Crystal record: In2Ga2AlP5 (Imm2)

This crystal was built from In2Ga2AlSb5 (Imm2; itself made from InSb by substitution) by replacing Sb by P.

VASP relaxed the cell in PBE, with PBE PAW potentials (Al, P, Ga_d, In_d), a 450 eV cutoff, Gaussian smearing of 0.1 eV. That geometry also served for r2SCAN (VASP). A copy was also relaxed with the machine-learned potential PET-OMAD-S.

Computing times, on virtual CPUs of a shared server
Method | k-points | One run
PBE (VASP) | 6×6×6 | 4.1 min on 2 CPUs
r2SCAN (VASP) | 6×6×6 | 4.3 min on 6 CPUs
PET-OMAD-S | n/a | under 1 s on 1 CPU
One run is the wall time to compute the 10-atom cell from scratch, at fixed geometry with those k-points, plus any analysis of its bands, orbitals and charges, which differs between methods.

The formation energy's elemental references include orthorhombic P.

Property | Method and value
Band gap (eV) | PBE gives 1.22, r2SCAN gives 1.70
Formation energy (eV/atom) | PBE gives −0.374, PET-OMAD-S gives −0.345
Volume per atom (Å³) | PBE gives 22.92, PET-OMAD-S gives 22.15
Bulk modulus (GPa) | PET-OMAD-S gives 73
Harmonic-mean electron mass (m_e) | PBE gives 0.099
Harmonic-mean hole mass (m_e) | PBE gives 0.20

In PBE the gap is direct; the valence edge is mainly P p; the conduction edge is mainly P s and Ga s.

At 0 K, PET-OMAD-S finds no imaginary vibration in a supercell of 80 atoms.

data_In2Ga2AlP5
_symmetry_space_group_name_H-M 'Imm2'
_symmetry_Int_Tables_number 44
_cell_length_a 4.012
_cell_length_b 20.076
_cell_length_c 5.69
_cell_angle_alpha 90
_cell_angle_beta 90
_cell_angle_gamma 90
loop_
_atom_site_label
_atom_site_fract_x
_atom_site_fract_y
_atom_site_fract_z
Al1 0 0 0.0031
Ga1 0 0.201 0.9976
In1 0 0.3973 0
P1 0 0.0998 0.7758
P2 0 0.2938 0.734
P3 0.5 0 0.2321

Al has 4 P at 2.38 to 2.39 Å; In has 4 P at 2.55 to 2.57 Å; Ga has 4 P at 2.39 to 2.42 Å.